Relaxed structures: CaPt2GaSi

In CaPt2GaSi, every Si atom was replaced by Sn or Pb. Each began in the structure of CaPt2GaSi, and the atoms and the lattice relaxed within its symmetry.

CaPt2GaSi (P4/nmm), relaxed in r2SCAN (VASP):
{"group": "P4/nmm", "origin": 2, "cell": {"a": 4.184, "c": 10.288}, "sites": [["Ca", "2c", 0.25, 0.25, 0.7516], ["Ga", "2b", 0.25, 0.75, 0.5], ["Pt", "2a", 0.25, 0.75, 0], ["Pt", "2c", 0.25, 0.25, 0.3554], ["Si", "2c", 0.25, 0.25, 0.1256]]}

CaPt2GaSi (P4/nmm), relaxed in PBEsol (VASP):
{"group": "P4/nmm", "origin": 2, "cell": {"a": 4.148, "c": 10.303}, "sites": [["Ca", "2c", 0.25, 0.25, 0.7516], ["Ga", "2b", 0.25, 0.75, 0.5], ["Pt", "2a", 0.25, 0.75, 0], ["Pt", "2c", 0.25, 0.25, 0.3549], ["Si", "2c", 0.25, 0.25, 0.1266]]}

CaPt2GaSi (P4/nmm), relaxed in WC (GPAW):
{"group": "P4/nmm", "origin": 2, "cell": {"a": 4.166, "c": 10.327}, "sites": [["Ca", "2c", 0.25, 0.25, 0.7521], ["Ga", "2b", 0.25, 0.75, 0.5], ["Pt", "2a", 0.25, 0.75, 0], ["Pt", "2c", 0.25, 0.25, 0.3547], ["Si", "2c", 0.25, 0.25, 0.1262]]}

CaPt2GaSi (P4/nmm), relaxed in SOGGA (VASP):
{"group": "P4/nmm", "origin": 2, "cell": {"a": 4.122, "c": 10.322}, "sites": [["Ca", "2c", 0.25, 0.25, 0.7515], ["Ga", "2b", 0.25, 0.75, 0.5], ["Pt", "2a", 0.25, 0.75, 0], ["Pt", "2c", 0.25, 0.25, 0.3548], ["Si", "2c", 0.25, 0.25, 0.1275]]}

CaPt2GaSi (P4/nmm), relaxed in SCAN (VASP):
{"group": "P4/nmm", "origin": 2, "cell": {"a": 4.162, "c": 10.111}, "sites": [["Ca", "2c", 0.25, 0.25, 0.7507], ["Ga", "2b", 0.25, 0.75, 0.5], ["Pt", "2a", 0.25, 0.75, 0], ["Pt", "2c", 0.25, 0.25, 0.3563], ["Si", "2c", 0.25, 0.25, 0.1249]]}

CaPt2GaSn (P4/nmm), relaxed in r2SCAN (VASP):
{"group": "P4/nmm", "origin": 2, "cell": {"a": 4.34, "c": 10.919}, "sites": [["Ca", "2c", 0.25, 0.25, 0.7341], ["Ga", "2b", 0.25, 0.75, 0.5], ["Pt", "2a", 0.25, 0.75, 0], ["Pt", "2c", 0.25, 0.25, 0.3798], ["Sn", "2c", 0.25, 0.25, 0.1398]]}

CaPt2GaSn (P4/nmm), relaxed in PBEsol (VASP):
{"group": "P4/nmm", "origin": 2, "cell": {"a": 4.262, "c": 11.071}, "sites": [["Ca", "2c", 0.25, 0.25, 0.7319], ["Ga", "2b", 0.25, 0.75, 0.5], ["Pt", "2a", 0.25, 0.75, 0], ["Pt", "2c", 0.25, 0.25, 0.3774], ["Sn", "2c", 0.25, 0.25, 0.1418]]}

CaPt2GaSn (P4/nmm), relaxed in WC (GPAW):
{"group": "P4/nmm", "origin": 2, "cell": {"a": 4.293, "c": 11.023}, "sites": [["Ca", "2c", 0.25, 0.25, 0.7336], ["Ga", "2b", 0.25, 0.75, 0.5], ["Pt", "2a", 0.25, 0.75, 0], ["Pt", "2c", 0.25, 0.25, 0.3773], ["Sn", "2c", 0.25, 0.25, 0.1406]]}

CaPt2GaSn (P4/nmm), relaxed in SOGGA (VASP):
{"group": "P4/nmm", "origin": 2, "cell": {"a": 4.188, "c": 11.272}, "sites": [["Ca", "2c", 0.25, 0.25, 0.7301], ["Ga", "2b", 0.25, 0.75, 0.5], ["Pt", "2a", 0.25, 0.75, 0], ["Pt", "2c", 0.25, 0.25, 0.3754], ["Sn", "2c", 0.25, 0.25, 0.144]]}

CaPt2GaSn (P4/nmm), relaxed in SCAN (VASP):
{"group": "P4/nmm", "origin": 2, "cell": {"a": 4.288, "c": 10.848}, "sites": [["Ca", "2c", 0.25, 0.25, 0.7335], ["Ga", "2b", 0.25, 0.75, 0.5], ["Pt", "2a", 0.25, 0.75, 0], ["Pt", "2c", 0.25, 0.25, 0.379], ["Sn", "2c", 0.25, 0.25, 0.1397]]}

CaPt2GaPb (P4/nmm), relaxed in PBEsol (VASP):
{"group": "P4/nmm", "origin": 2, "cell": {"a": 4.154, "c": 11.972}, "sites": [["Ca", "2c", 0.25, 0.25, 0.7178], ["Ga", "2b", 0.25, 0.75, 0.5], ["Pb", "2c", 0.25, 0.25, 0.1486], ["Pt", "2a", 0.25, 0.75, 0], ["Pt", "2c", 0.25, 0.25, 0.3785]]}

CaPt2GaPb (P4/nmm), relaxed in WC (GPAW):
{"group": "P4/nmm", "origin": 2, "cell": {"a": 4.167, "c": 11.987}, "sites": [["Ca", "2c", 0.25, 0.25, 0.7188], ["Ga", "2b", 0.25, 0.75, 0.5], ["Pb", "2c", 0.25, 0.25, 0.1482], ["Pt", "2a", 0.25, 0.75, 0], ["Pt", "2c", 0.25, 0.25, 0.3778]]}

CaPt2GaPb (P4/nmm), relaxed in SOGGA (VASP):
{"group": "P4/nmm", "origin": 2, "cell": {"a": 4.134, "c": 11.943}, "sites": [["Ca", "2c", 0.25, 0.25, 0.7186], ["Ga", "2b", 0.25, 0.75, 0.5], ["Pb", "2c", 0.25, 0.25, 0.1488], ["Pt", "2a", 0.25, 0.75, 0], ["Pt", "2c", 0.25, 0.25, 0.3779]]}

CaPt2GaPb (P4/nmm), relaxed in SCAN (VASP):
{"group": "P4/nmm", "origin": 2, "cell": {"a": 4.163, "c": 11.805}, "sites": [["Ca", "2c", 0.25, 0.25, 0.7172], ["Ga", "2b", 0.25, 0.75, 0.5], ["Pb", "2c", 0.25, 0.25, 0.1476], ["Pt", "2a", 0.25, 0.75, 0], ["Pt", "2c", 0.25, 0.25, 0.3802]]}
